RbNa2Fe2F7 (I4/mmm)

The starting structure is that of RbK2Mn2F7 (I4/mmm), with Mn replaced by Fe, and K replaced by Na.

Method
VASP relaxed the atoms and the lattice in PBE+U, with PBE PAW potentials (F, Na_pv, Fe_pv, Rb_sv), a 520 eV cutoff, Gaussian smearing of 0.05 eV, U = 5.3 eV on Fe d and 4×4×4 k-points along the computed cell's own vectors. r2SCAN was run once at that geometry, with no U, from the same starting spins. The spins are collinear and spin–orbit coupling is left out, so no moment has an orbital part. An atom's moment is the part within a sphere round it, so the atoms' moments needn't add up to the cell's. In a test, such moments on V to Ni lay typically 0.2 to 0.4 μB from measured ordered moments. In a test, a search of spin orders like the one below ended with antiparallel spins for three in four known antiferromagnets, and with parallel ones for seven in eight ferromagnets.

Computing times, on virtual CPUs of a shared server
Method | k-points | Work | Runs | Total CPU time
PBE+U (VASP) | 4×4×4 | 1 cell of 24 atoms, relaxed | 8 | 4.2 h
r2SCAN (VASP) | 4×4×4 | 1 cell of 24 atoms, fixed geometry | 1 | 1.8 h
A total includes any relaxation, mostly from another method's geometry, and further runs for band edges, spin states, other properties or references, whose cells and meshes can differ.

A machine-learned potential finds that the relaxed structure, once disturbed, distorts and gains about 17 meV per atom or more. The PBE+U formation energy is against the pure elements, each relaxed by the same method but with no U on Fe. It includes the fitted corrections of Wang et al. (2021) that the Materials Project uses: −0.462 eV for each F and −2.256 eV for each Fe. In a test on known compounds, such values lay typically 0.05 eV per atom from measured enthalpies, and over 0.18 in one case of ten. It doesn't show whether the crystal is stable against other compounds.

Results
Property | Method and value
Net spin moment of the 24-atom cell | PBE+U gives 0.00 μB, r2SCAN gives 0.00 μB
Formation energy | PBE+U gives −2.772 eV/atom
Volume | PBE+U gives 14.79 Å³ per atom

In PBE+U the state given has antiparallel spins that cancel, and a gap at the computed k-points. Its spins started with sizes of 5 μB on Fe. The cell was doubled to hold this order. The crystal was first relaxed from a start with parallel spins, and two other patterns of signs were then tried at that geometry. The lower lay 19 meV per atom of Fe below the first state, so it was relaxed in its turn and is the one given. The first had parallel spins, with a net moment of 16.00 μB for this cell. An order that wasn't tried may lie lower. The relaxation kept the symmetry of the atoms and their starting spins. Any distortions of under 0.02 Å were then averaged out.

Structure
The crystal is tetragonal (I4/mmm). Its 24-atom cell in JSON:
{"lattice_angstrom": [[4.2349, 4.2349, 0.0], [-4.2349, 4.2349, 0.0], [2.1175, -2.1175, 9.8988]], "species": ["F", "F", "F", "F", "F", "F", "F", "F", "F", "F", "F", "F", "F", "F", "Na", "Na", "Na", "Na", "Fe", "Fe", "Fe", "Fe", "Rb", "Rb"], "fractional": [[0.75, 0.6433, 0.7865], [0.25, 0.6433, 0.7865], [0.5, 0.7066, 0.4132], [0.5, 0.2934, 0.5868], [0.0, 0.0, 0.0], [0.75, 0.3567, 0.2135], [0.25, 0.3567, 0.2135], [0.25, 0.1433, 0.7865], [0.75, 0.1433, 0.7865], [0.0, 0.2066, 0.4132], [0.0, 0.7934, 0.5868], [0.5, 0.5, 0.0], [0.25, 0.8567, 0.2135], [0.75, 0.8567, 0.2135], [0.5, 0.8168, 0.6335], [0.5, 0.1832, 0.3665], [0.0, 0.3168, 0.6335], [0.0, 0.6832, 0.3665], [0.5, 0.3932, 0.7864], [0.5, 0.6068, 0.2136], [0.0, 0.8932, 0.7864], [0.0, 0.1068, 0.2136], [0.5, 0.0, 0.0], [0.0, 0.5, 0.0]]}

Spin moments in μB, in the same order of atoms:
PBE+U: 0.00 0.00 −0.04 0.04 0.00 0.00 0.00 0.00 0.00 0.04 −0.04 0.00 0.00 0.00 0.00 0.00 0.00 0.00 3.76 −3.76 −3.76 3.76 0.00 0.00
r2SCAN: 0.00 0.00 −0.06 0.06 0.00 0.00 0.00 0.00 0.00 0.06 −0.06 0.00 0.00 0.00 0.00 0.00 0.00 0.00 3.66 −3.66 −3.66 3.66 0.00 0.00